Relaxed structures: Hf2MnIr

In Hf2MnIr, one Ir atom in 8 was replaced by Co or Ni. All runs used one cell of 32 atoms, in which the atoms and the lattice relaxed.

Hf2MnIr (P4/mmm), relaxed in r2SCAN+rVV10:
{"group": "P4/mmm", "cell": {"a": 3.187, "c": 6.386}, "sites": [["Hf", "2g", 0, 0, 0.2373], ["Ir", "1d", 0.5, 0.5, 0.5], ["Mn", "1c", 0.5, 0.5, 0]]}

Co substituting for Ir in Hf2MnIr (P4/mmm), 1 in 8, spin-polarized, relaxed in r2SCAN:
{"group": "I4/mmm", "cell": {"a": 9.033, "c": 12.789}, "sites": [["Co", "2a", 0, 0, 0], ["Hf", "16n", 0, 0.2477, 0.1301], ["Hf", "16n", 0, 0.2503, 0.3682], ["Ir", "2b", 0, 0, 0.5], ["Ir", "4c", 0, 0.5, 0], ["Ir", "8h", 0.2499, 0.2499, 0], ["Mn", "4d", 0, 0.5, 0.25], ["Mn", "4e", 0, 0, 0.2496], ["Mn", "8f", 0.25, 0.25, 0.25]]}

Co substituting for Ir in Hf2MnIr (P4/mmm), 1 in 8, spin-polarized, relaxed in PBEsol:
{"group": "I4/mmm", "cell": {"a": 8.967, "c": 12.676}, "sites": [["Co", "2a", 0, 0, 0], ["Hf", "16n", 0, 0.2473, 0.1296], ["Hf", "16n", 0, 0.2506, 0.3682], ["Ir", "2b", 0, 0, 0.5], ["Ir", "4c", 0, 0.5, 0], ["Ir", "8h", 0.2499, 0.2499, 0], ["Mn", "4d", 0, 0.5, 0.25], ["Mn", "4e", 0, 0, 0.2493], ["Mn", "8f", 0.25, 0.25, 0.25]]}

Co substituting for Ir in Hf2MnIr (P4/mmm), 1 in 8, spin-polarized, relaxed in r2SCAN+rVV10:
{"group": "I4/mmm", "cell": {"a": 9.002, "c": 12.747}, "sites": [["Co", "2a", 0, 0, 0], ["Hf", "16n", 0, 0.2476, 0.1301], ["Hf", "16n", 0, 0.2504, 0.3681], ["Ir", "2b", 0, 0, 0.5], ["Ir", "4c", 0, 0.5, 0], ["Ir", "8h", 0.25, 0.25, 0], ["Mn", "4d", 0, 0.5, 0.25], ["Mn", "4e", 0, 0, 0.2497], ["Mn", "8f", 0.25, 0.25, 0.25]]}

Ni substituting for Ir in Hf2MnIr (P4/mmm), 1 in 8, relaxed in r2SCAN:
{"group": "I4/mmm", "cell": {"a": 9.044, "c": 12.751}, "sites": [["Hf", "16n", 0, 0.248, 0.1298], ["Hf", "16n", 0, 0.2502, 0.3683], ["Ir", "2b", 0, 0, 0.5], ["Ir", "4c", 0, 0.5, 0], ["Ir", "8h", 0.2499, 0.2499, 0.5], ["Mn", "4d", 0, 0.5, 0.25], ["Mn", "4e", 0, 0, 0.2489], ["Mn", "8f", 0.25, 0.25, 0.25], ["Ni", "2a", 0, 0, 0]]}

Ni substituting for Ir in Hf2MnIr (P4/mmm), 1 in 8, relaxed in PBEsol:
{"group": "I4/mmm", "cell": {"a": 8.981, "c": 12.658}, "sites": [["Hf", "16n", 0, 0.2478, 0.1296], ["Hf", "16n", 0, 0.2503, 0.3684], ["Ir", "2b", 0, 0, 0.5], ["Ir", "4c", 0, 0.5, 0], ["Ir", "8h", 0.2498, 0.2498, 0.5], ["Mn", "4d", 0, 0.5, 0.25], ["Mn", "4e", 0, 0, 0.249], ["Mn", "8f", 0.25, 0.25, 0.25], ["Ni", "2a", 0, 0, 0]]}

Ni substituting for Ir in Hf2MnIr (P4/mmm), 1 in 8, relaxed in r2SCAN+rVV10:
{"group": "I4/mmm", "cell": {"a": 9.013, "c": 12.711}, "sites": [["Hf", "16n", 0, 0.2479, 0.1297], ["Hf", "16n", 0, 0.2502, 0.3682], ["Ir", "2b", 0, 0, 0.5], ["Ir", "4c", 0, 0.5, 0], ["Ir", "8h", 0.2498, 0.2498, 0.5], ["Mn", "4d", 0, 0.5, 0.25], ["Mn", "4e", 0, 0, 0.249], ["Mn", "8f", 0.25, 0.25, 0.25], ["Ni", "2a", 0, 0, 0]]}
